Relaxed structures: GeO2

The amount of Fe in GeO2 was varied, by putting it in place of one Ge atom in cells of 24 and 12 atoms. In each cell the atoms and the lattice relaxed.

Fe substituting for Ge in GeO2 (P42/mnm), 12.5% Fe, spin-polarized, relaxed in PBEsol:
{"group": "Immm", "cell": {"a": 6.23, "b": 6.231, "c": 11.549}, "sites": [["Fe", "2d", 0, 0.5, 0], ["Ge", "2b", 0, 0.5, 0.5], ["Ge", "4i", 0, 0, 0.1253], ["Ge", "4i", 0, 0, 0.3759], ["Ge", "4j", 0, 0.5, 0.2492], ["O", "4g", 0, 0.1965, 0], ["O", "4h", 0, 0.1945, 0.5], ["O", "8l", 0, 0.1936, 0.2504], ["O", "8m", 0.1917, 0.5, 0.1235], ["O", "8m", 0.1942, 0.5, 0.3751]]}

Fe substituting for Ge in GeO2 (P42/mnm), 25% Fe, spin-polarized, relaxed in PBEsol:
{"group": "Immm", "cell": {"a": 5.779, "b": 6.201, "c": 6.202}, "sites": [["Fe", "2d", 0, 0.5, 0], ["Ge", "2c", 0, 0, 0.5], ["Ge", "4e", 0.2479, 0, 0], ["O", "4i", 0, 0, 0.1945], ["O", "4j", 0, 0.5, 0.3037], ["O", "8n", 0.2475, 0.3079, 0]]}
